Relaxed structures: Si3N4

In Si3N4, a fraction x of the Si atoms was replaced by Zr. Every composition used one cell of 14 atoms with 6 of these sites, and the atoms and the lattice relaxed.

Si3N4 (Fd-3m), relaxed in optB86b-vdW (VASP):
{"group": "Fd-3m", "origin": 2, "cell": {"a": 7.772}, "sites": [["N", "32e", 0.0074, 0.0074, 0.7426], ["Si", "8a", 0.125, 0.125, 0.125], ["Si", "16d", 0, 0, 0.5]]}

Si3N4 (Fd-3m), relaxed in PBE0 (our DFT code):
{"group": "Fd-3m", "origin": 2, "cell": {"a": 7.71}, "sites": [["N", "32e", 0.0075, 0.0075, 0.7426], ["Si", "8a", 0.125, 0.125, 0.125], ["Si", "16d", 0, 0, 0.5]]}

ZrSi5N8 (F-43m), relaxed in HSE06 (our DFT code):
{"group": "F-43m", "cell": {"a": 7.986}, "sites": [["N", "16e", 0.1076, 0.1076, 0.1076], ["N", "16e", 0.1325, 0.1325, 0.6325], ["Si", "4b", 0, 0, 0.5], ["Si", "16e", 0.1228, 0.1228, 0.8772], ["Zr", "4c", 0.25, 0.25, 0.25]]}

ZrSi5N8 (F-43m), relaxed in r2SCAN (our DFT code):
{"group": "F-43m", "cell": {"a": 8.01}, "sites": [["N", "16e", 0.1075, 0.1075, 0.1075], ["N", "16e", 0.1325, 0.1325, 0.6325], ["Si", "4b", 0, 0, 0.5], ["Si", "16e", 0.1227, 0.1227, 0.8773], ["Zr", "4c", 0.25, 0.25, 0.25]]}

ZrSi5N8 (F-43m), relaxed in PBE0 (our DFT code):
{"group": "F-43m", "cell": {"a": 7.986}, "sites": [["N", "16e", 0.1076, 0.1076, 0.1076], ["N", "16e", 0.1325, 0.1325, 0.6325], ["Si", "4b", 0, 0, 0.5], ["Si", "16e", 0.1228, 0.1228, 0.8772], ["Zr", "4c", 0.25, 0.25, 0.25]]}

Zr3Si3N8 (R-3m), relaxed in HSE06 (our DFT code):
{"group": "R-3m", "cell": {"a": 5.884, "c": 15.124}, "sites": [["N", "6c", 0, 0, 0.2672], ["N", "18h", 0.0278, 0.5139, 0.2645], ["Si", "9e", 0, 0.5, 0], ["Zr", "3b", 0, 0, 0.5], ["Zr", "6c", 0, 0, 0.1227]]}

Zr3Si3N8 (R-3m), relaxed in r2SCAN (our DFT code):
{"group": "R-3m", "cell": {"a": 5.899, "c": 15.201}, "sites": [["N", "6c", 0, 0, 0.2675], ["N", "18h", 0.0279, 0.514, 0.2647], ["Si", "9e", 0, 0.5, 0], ["Zr", "3b", 0, 0, 0.5], ["Zr", "6c", 0, 0, 0.1229]]}

Zr3Si3N8 (R-3m), relaxed in optB86b-vdW (VASP):
{"group": "R-3m", "cell": {"a": 5.907, "c": 15.264}, "sites": [["N", "6c", 0, 0, 0.268], ["N", "18h", 0.0269, 0.5135, 0.2643], ["Si", "9e", 0, 0.5, 0], ["Zr", "3b", 0, 0, 0.5], ["Zr", "6c", 0, 0, 0.124]]}

Zr3Si3N8 (R-3m), relaxed in PBE0 (our DFT code):
{"group": "R-3m", "cell": {"a": 5.884, "c": 15.122}, "sites": [["N", "6c", 0, 0, 0.2672], ["N", "18h", 0.0278, 0.5139, 0.2645], ["Si", "9e", 0, 0.5, 0], ["Zr", "3b", 0, 0, 0.5], ["Zr", "6c", 0, 0, 0.1227]]}

Zr5SiN8 (R-3m), unstable to distortion according to a learned potential, relaxed in HSE06 (our DFT code):
{"group": "R-3m", "cell": {"a": 6.384, "c": 14.984}, "sites": [["N", "6c", 0, 0, 0.2576], ["N", "18h", 0.0373, 0.5186, 0.245], ["Si", "3b", 0, 0, 0.5], ["Zr", "6c", 0, 0, 0.1248], ["Zr", "9e", 0, 0.5, 0]]}

Zr5SiN8 (R-3m), unstable to distortion according to a learned potential, relaxed in r2SCAN (our DFT code):
{"group": "R-3m", "cell": {"a": 6.41, "c": 15.038}, "sites": [["N", "6c", 0, 0, 0.2574], ["N", "18h", 0.0377, 0.5188, 0.245], ["Si", "3b", 0, 0, 0.5], ["Zr", "6c", 0, 0, 0.1246], ["Zr", "9e", 0, 0.5, 0]]}

Zr5SiN8 (R-3m), unstable to distortion according to a learned potential, relaxed in PBE0 (our DFT code):
{"group": "R-3m", "cell": {"a": 6.385, "c": 14.987}, "sites": [["N", "6c", 0, 0, 0.2576], ["N", "18h", 0.0372, 0.5186, 0.245], ["Si", "3b", 0, 0, 0.5], ["Zr", "6c", 0, 0, 0.1248], ["Zr", "9e", 0, 0.5, 0]]}

Zr3N4 (Fd-3m), relaxed in HSE06 (our DFT code):
{"group": "Fd-3m", "origin": 2, "cell": {"a": 9.104}, "sites": [["N", "32e", 0.0079, 0.0079, 0.7421], ["Zr", "8a", 0.125, 0.125, 0.125], ["Zr", "16d", 0, 0, 0.5]]}

Zr3N4 (Fd-3m), relaxed in optB86b-vdW (VASP):
{"group": "Fd-3m", "origin": 2, "cell": {"a": 9.131}, "sites": [["N", "32e", 0.0079, 0.0079, 0.7421], ["Zr", "8a", 0.125, 0.125, 0.125], ["Zr", "16d", 0, 0, 0.5]]}

Zr3N4 (Fd-3m), relaxed in PBE0 (our DFT code):
{"group": "Fd-3m", "origin": 2, "cell": {"a": 9.105}, "sites": [["N", "32e", 0.0079, 0.0079, 0.7421], ["Zr", "8a", 0.125, 0.125, 0.125], ["Zr", "16d", 0, 0, 0.5]]}
